Crystal record: NaFe2As2 (I4/mmm)

This crystal was derived from KFe2As2 (I4/mmm) by replacing K by Na. Relaxed with PBE (VASP) in place of PBE (GPAW), this cell has proportions that differ by 11%, so its geometry is uncertain.

How was it computed?
We optimised the atoms and lattice with plane-wave PBE in GPAW, keeping the symmetry. We then ran PBEsol (VASP) on the result.

Computing times, on virtual CPUs of a shared server
Method | k-points | One run
PBE (GPAW) | 10×10×10 | 1.7 min on 8 CPUs
PBEsol (VASP) | 10×10×10 | not given
One run is the wall time to compute the 5-atom cell from scratch, at fixed geometry with those k-points, plus any analysis of its bands, orbitals and charges, which differs between methods.

The density of states is a broadened average over interpolated bands, and can be 20% or more from the value at the Fermi level itself. Bulk NaFe2As2 was computed with parallel spins. At its relaxed geometry under PBE, the lower of two antiparallel starts ends within 15 meV per magnetic atom, so the true order is left open.

Where are the atoms?
The crystal is tetragonal (I4/mmm). Its primitive cell in JSON:
{"lattice_angstrom": [[0.0, -3.6379, 0.0], [-3.6379, 0.0, 0.0], [1.8189, -1.8189, -6.7537]], "species": ["Na", "Fe", "Fe", "As", "As"], "fractional": [[0.0, 0.0, 0.0], [0.75, 0.75, 0.5], [0.25, 0.25, 0.5], [0.6362, 0.3638, 0.7277], [0.3638, 0.6362, 0.2723]]}

What does the calculation predict?
Property | PBE | PBEsol
Formation energy (eV/atom) | −0.227 | n/a
Spin moment per atom (μB) | 0.53 | 0.51
Volume per atom (Å³) | 17.88 | n/a
Density of states at E_F (states/eV per atom) | 0.68 | 0.78

It has no band gap in PBE, and the states at the Fermi level are mainly Fe d. In VASP, PBE converged to another spin state. The machine-learned potential MACE-MPA-0 has no result, as it relaxes the crystal to another structure.